Computed properties of NaAsCO (R-3)

NaAsCO was built from AgNCO (R-3) by replacing Ag by Na, then replacing N by As.

The geometry is from r2SCAN (our DFT code, 500 eV cutoff) under symmetry constraints. Single-point runs followed with the hybrid HSE06 (our DFT code) and the hybrid HISS+SOC (our DFT code). Values from PBEsol (our DFT code) follow a separate relaxation.

Computing times, on virtual CPUs of a shared AMD EPYC server
Method | k-points | One run
r2SCAN (our DFT code) | 4×4×4 | 68 s on 1 CPU
PBEsol (our DFT code) | 4×4×4 | 42 s on 1 CPU
r2SCAN (our DFT code, second run) | 4×4×4 | 37 s on 2 CPUs
HLE17 (VASP) | 4×4×4 | not given
HSE06 (our DFT code) | 3×3×3 | 47 s on 4 CPUs
HISS+SOC (our DFT code) | 3×3×3 | 3.5 min on 12 CPUs
One run is the wall time to compute the 24-atom cell from scratch, at fixed geometry with those k-points, plus any analysis of its bands, orbitals and charges, which differs between methods.

An atom moved by 1.2 Å as the cell relaxed, so its bonds may not be those that it was built with. The cell's proportions changed by 30% as it relaxed. The formation energy's elemental references include diamond-cubic C. HISS is a doubly range-separated hybrid on PBE, with exact exchange only at middle range.

data_NaAsCO
_symmetry_space_group_name_H-M 'R-3'
_symmetry_Int_Tables_number 148
_cell_length_a 15.075
_cell_length_b 15.075
_cell_length_c 6.685
_cell_angle_alpha 90
_cell_angle_beta 90
_cell_angle_gamma 120
loop_
_atom_site_label
_atom_site_fract_x
_atom_site_fract_y
_atom_site_fract_z
C1 0.0602 0.2022 0.3656
As1 0.1629 0.1772 0.3967
O1 0.2399 0.1988 0.1967
Na1 0.2515 0.0571 0.0834

Na has 1 C at 2.55 and 3 O at 2.27 to 2.35 Å; As has 2 C at 1.78 to 1.86 and 1 O at 1.69 Å.

Band gap (eV): r2SCAN gives 1.85, HSE06 gives 2.47, PBEsol gives 1.56, HISS+SOC gives 2.84
Formation energy (eV/atom): r2SCAN gives −0.159, PBEsol gives −0.041
Volume per atom (Å³): r2SCAN gives 18.27, PBEsol gives 18.31
Mean static permittivity: r2SCAN gives 6.1, PBEsol gives 6.6
Bulk modulus (GPa): PBEsol gives 29
Harmonic-mean electron mass (m_e): r2SCAN gives 0.579, PBEsol gives 0.572

In r2SCAN the gap is direct; the valence edge is mainly C p.

At 0 K, r2SCAN finds no imaginary vibration at the zone centre.